AuInClBr (Amm2)

AuInClBr was modelled from AgInClBr (Amm2; itself made from AgCl by substitution) by replacing Ag by Au.

How was it computed?
Structure relaxed by rev-vdW-DF2 in the program Quantum ESPRESSO. Relaxed separately: optB88-vdW (VASP).

Computing times, on virtual CPUs of a shared server
Method | k-points | One run
rev-vdW-DF2 (Quantum ESPRESSO) | 9×9×9 | 92 s on 8 CPUs
optB88-vdW (VASP) | 9×9×9 | not given
TPSS (VASP) | 9×9×9 | not given
One run is the wall time to compute the 4-atom cell from scratch, at fixed geometry with those k-points, plus any analysis of its bands, orbitals and charges, which differs between methods.

The cell's proportions changed by 82% as it relaxed. A machine-learned potential finds that this structure, once disturbed, distorts and gains at least 108 meV per atom. The density of states is a broadened average over interpolated bands, and can be 20% or more from the value at the Fermi level itself. The orbitals' densities at the program's own Fermi level add up to more than the rev-vdW-DF2 density of states. Two such values in three are over 10% too low, and some by half. The formation energy's elemental references include the Br2 molecule.

What does the calculation predict?
Formation energy (eV/atom): rev-vdW-DF2 gives −0.535, optB88-vdW gives −0.595
Volume per atom (Å³): rev-vdW-DF2 gives 25.09, optB88-vdW gives 25.52
Density of states at E_F (states/eV per atom): rev-vdW-DF2 gives 0.04, optB88-vdW gives 0.05

It has no band gap in rev-vdW-DF2. With 12×12×12 k-points in place of 9×9×9, rev-vdW-DF2 gives a density of states at E_F of 0.10 states/eV per atom. Local-orbital vdW-DF-cx in the program SIESTA has no result, as it relaxes the parent to another structure. Local-orbital rev-vdW-DF2 in the program CP2K has no result, as it relaxes the parent to another structure.

Where are the atoms?
data_AuInClBr
_symmetry_space_group_name_H-M 'Amm2'
_symmetry_Int_Tables_number 38
_cell_length_a 3.564
_cell_length_b 5.517
_cell_length_c 10.207
_cell_angle_alpha 90
_cell_angle_beta 90
_cell_angle_gamma 90
loop_
_atom_site_label
_atom_site_fract_x
_atom_site_fract_y
_atom_site_fract_z
Cl1 0 0 0.1593
Br1 0.5 0 0.8433
Au1 0 0 0.4028
In1 0.5 0 0.5945